Relaxed structures: AgCu6Ge

In AgCu6Ge, a fraction x of the Ag atoms was replaced by Ni. Every composition used one cell of 16 atoms with 2 of these sites, and the atoms and the lattice relaxed.

AgCu6Ge (Amm2), relaxed in r2SCAN (VASP):
{"group": "Amm2", "cell": {"a": 4.264, "b": 5.239, "c": 9.068}, "sites": [["Ag", "2a", 0, 0, 0.9999], ["Cu", "2a", 0, 0, 0.4983], ["Cu", "2b", 0.5, 0, 0.1725], ["Cu", "4d", 0, 0.2475, 0.2507], ["Cu", "4e", 0.5, 0.2411, 0.4139], ["Ge", "2b", 0.5, 0, 0.6668]]}

AgCu6Ge (Amm2), relaxed in PBEsol (VASP):
{"group": "Amm2", "cell": {"a": 4.241, "b": 5.213, "c": 9.026}, "sites": [["Ag", "2a", 0, 0, 0], ["Cu", "2a", 0, 0, 0.4983], ["Cu", "2b", 0.5, 0, 0.1717], ["Cu", "4d", 0, 0.2473, 0.251], ["Cu", "4e", 0.5, 0.242, 0.4139], ["Ge", "2b", 0.5, 0, 0.6668]]}

NiAgCu12Ge2 (Imm2), relaxed in PBEsol (VASP):
{"group": "Imm2", "cell": {"a": 5.15, "b": 8.409, "c": 8.896}, "sites": [["Ag", "2b", 0, 0.5, 0], ["Cu", "2a", 0, 0, 0.5049], ["Cu", "2b", 0, 0.5, 0.5007], ["Cu", "4c", 0.244, 0, 0.7553], ["Cu", "4c", 0.2491, 0, 0.2434], ["Cu", "4d", 0, 0.2444, 0.8317], ["Cu", "8e", 0.2479, 0.2561, 0.5835], ["Ge", "4d", 0, 0.2486, 0.3332], ["Ni", "2a", 0, 0, 0.0003]]}

NiCu6Ge (Amm2), relaxed in r2SCAN (VASP):
{"group": "Amm2", "cell": {"a": 4.166, "b": 5.098, "c": 8.837}, "sites": [["Cu", "2a", 0, 0, 0.5022], ["Cu", "2b", 0.5, 0, 0.8351], ["Cu", "4d", 0, 0.2466, 0.7487], ["Cu", "4e", 0.5, 0.2478, 0.0826], ["Ge", "2b", 0.5, 0, 0.3335], ["Ni", "2a", 0, 0, 0.9999]]}

NiCu6Ge (Amm2), relaxed in PBEsol (VASP):
{"group": "Amm2", "cell": {"a": 4.152, "b": 5.081, "c": 8.806}, "sites": [["Cu", "2a", 0, 0, 0.5022], ["Cu", "2b", 0.5, 0, 0.835], ["Cu", "4d", 0, 0.2465, 0.7487], ["Cu", "4e", 0.5, 0.2477, 0.0827], ["Ge", "2b", 0.5, 0, 0.3335], ["Ni", "2a", 0, 0, 0.9999]]}
